Trigonal LiInCl4 from first principles

LiInCl4 was built from CuInI4 (R-3m; itself made from CdF2 by substitution) by replacing I by Cl, then replacing Cu by Li.

The geometry is from PBE+D3(BJ) (VASP, 520 eV cutoff) under symmetry constraints. Values from the machine-learned potential PET-OMat-S+D3(BJ) follow a separate relaxation.

Computing times, on virtual CPUs of a shared server
Method | k-points | One run
PBE+D3(BJ) (VASP) | 6×6×6 | 2.6 min on 1 CPU
PET-OMat-S+D3(BJ) | n/a | under 1 s on 1 CPU
One run is the wall time to compute the 6-atom cell from scratch, at fixed geometry with those k-points, plus any analysis of its bands, orbitals and charges, which differs between methods.

A machine-learned potential finds that this structure, once disturbed, distorts and gains at least 169 meV per atom.

data_LiInCl4
_symmetry_space_group_name_H-M 'R-3m'
_symmetry_Int_Tables_number 166
_cell_length_a 5.017
_cell_length_b 5.017
_cell_length_c 18.51
_cell_angle_alpha 90
_cell_angle_beta 90
_cell_angle_gamma 120
loop_
_atom_site_label
_atom_site_fract_x
_atom_site_fract_y
_atom_site_fract_z
Li1 0 0 0
In1 0 0 0.5
Cl1 0 0 0.3721
Cl2 0 0 0.1338

Li has 8 Cl at 2.48 to 2.98 Å; In has 8 Cl at 2.37 to 2.96 Å.

Band gap (eV): PBE+D3(BJ) gives 2.05
Formation energy (eV/atom): PBE+D3(BJ) gives −1.251, PET-OMat-S+D3(BJ) gives −1.409
Volume per atom (Å³): PBE+D3(BJ) gives 22.41, PET-OMat-S+D3(BJ) gives 22.43
Harmonic-mean electron mass (m_e): PBE+D3(BJ) gives 0.518
Harmonic-mean hole mass (m_e): PBE+D3(BJ) gives 1.11

In PBE+D3(BJ) the gap is indirect; the valence edge is mainly Cl p; the conduction edge is mainly In s and Cl p.

At 0 K, PET-OMat-S+D3(BJ) finds it unstable against strain.